Relaxed structures: CoB

Films of CoB with (100) faces were cut to different thicknesses. Each has the bulk's composition, and bare surfaces. The in-plane lattice was held at the bulk's, and all atoms relaxed.

The (100) surface of CoB (Pnma), 5.2 Å film, relaxed in PBE (VASP):
8
Lattice="3.0611 0 0 0 3.9175 0 0 0 17.4035" pbc="T T F"
Co 0.765 1.439 6.674
B 0.765 3.422 7.292
B 2.296 0.451 7.403
Co 2.296 2.524 8.286
Co 0.765 0.565 9.118
B 0.765 2.409 10
B 2.296 1.463 10.112
Co 2.296 3.397 10.729

The (100) surface of CoB (Pnma), 7.7 Å film, relaxed in PBE (VASP):
12
Lattice="3.0611 0 0 0 3.9175 0 0 0 19.9833" pbc="T T F"
Co 0.765 1.404 6.663
B 0.765 3.388 7.293
B 2.296 0.413 7.42
Co 2.296 2.47 8.294
Co 0.765 0.517 9.098
B 0.765 2.457 9.837
B 2.296 1.461 10.146
Co 2.296 3.4 10.885
Co 0.765 1.447 11.689
B 0.765 3.504 12.563
B 2.296 0.529 12.69
Co 2.296 2.513 13.321

The (100) surface of CoB (Pnma), 10.3 Å film, relaxed in PBE (VASP):
16
Lattice="3.0611 0 0 0 3.9175 0 0 0 22.563" pbc="T T F"
Co 0.765 1.42 6.661
B 0.765 3.404 7.293
B 2.296 0.428 7.418
Co 2.296 2.486 8.296
Co 0.765 0.534 9.097
B 0.765 2.475 9.826
B 2.296 1.489 10.146
Co 2.296 3.435 10.901
Co 0.765 1.476 11.662
B 0.765 3.448 12.417
B 2.296 0.516 12.737
Co 2.296 2.493 13.466
Co 0.765 0.527 14.267
B 0.765 2.387 15.145
B 2.296 1.445 15.27
Co 2.296 3.379 15.902

The (100) surface of CoB (Pnma), 12.9 Å film, relaxed in PBE (VASP):
20
Lattice="3.0611 0 0 0 3.9175 0 0 0 25.1428" pbc="T T F"
Co 0.765 1.401 6.664
B 0.765 3.385 7.295
B 2.296 0.409 7.42
Co 2.296 2.467 8.298
Co 0.765 0.514 9.1
B 0.765 2.455 9.826
B 2.296 1.47 10.146
Co 2.296 3.415 10.903
Co 0.765 1.457 11.662
B 0.765 3.43 12.407
B 2.296 0.488 12.736
Co 2.296 2.46 13.48
Co 0.765 0.503 14.239
B 0.765 2.447 14.996
B 2.296 1.463 15.317
Co 2.296 3.403 16.043
Co 0.765 1.451 16.845
B 0.765 3.509 17.723
B 2.296 0.532 17.848
Co 2.296 2.517 18.479
